Crystal record: Nb2AlN3 (C2/m)

Nb2AlN3 was modelled from Nb2VN3 (C2/m; itself made from NbN by substitution) by replacing V by Al.

The geometry is from PBEsol (420 eV cutoff) under symmetry constraints. Values from the machine-learned potential PET-MAD-S 1.6 follow a separate relaxation.

Computing times, on virtual CPUs of a shared Intel Xeon (Granite Rapids) server
Method | k-points | One run
PBEsol | 11×11×11 | 4.4 min on 2 CPUs
PET-MAD-S 1.6 | n/a | under 1 s on 1 CPU
One run is the wall time to compute the 12-atom cell from scratch, at fixed geometry with those k-points, plus any analysis of its bands, orbitals and charges, which differs between methods.

The density of states is a broadened average over interpolated bands, and can be 20% or more from the value at the Fermi level itself.

The crystal is monoclinic (C2/m). Its primitive cell in POSCAR format:
Nb2AlN3
1.0
0 -2.9444 0
-5.1785 1.4722 -0.0221
-1.4456 1.4722 -7.7137
N Al Nb
6 2 4
Direct
0.1797 0.2773 0.0822
0.8203 0.7227 0.9178
0.5231 0.2835 0.7628
0.1704 0.7365 0.6044
0.8296 0.2635 0.3956
0.4769 0.7165 0.2372
0.1734 0.5051 0.8417
0.8266 0.4949 0.1583
0.8396 0.0128 0.6663
0.5 0.5 0.5
0.1604 0.9872 0.3337
0.5 0 0

At 0 K, PET-MAD-S 1.6 finds it unstable, with imaginary vibration at the zone centre (down to 107i cm⁻¹).

Property | Method and value
Formation energy (eV/atom) | PBEsol gives −1.189, PET-MAD-S 1.6 gives −1.204
Volume per atom (Å³) | PBEsol gives 9.79, PET-MAD-S 1.6 gives 9.96
Bulk modulus (GPa) | PET-MAD-S 1.6 gives 269
Density of states within 0.4 eV of E_F (states/eV per atom) | PBEsol gives 0.33

It has no band gap in PBEsol, and the states at the Fermi level are mainly Nb d and N p.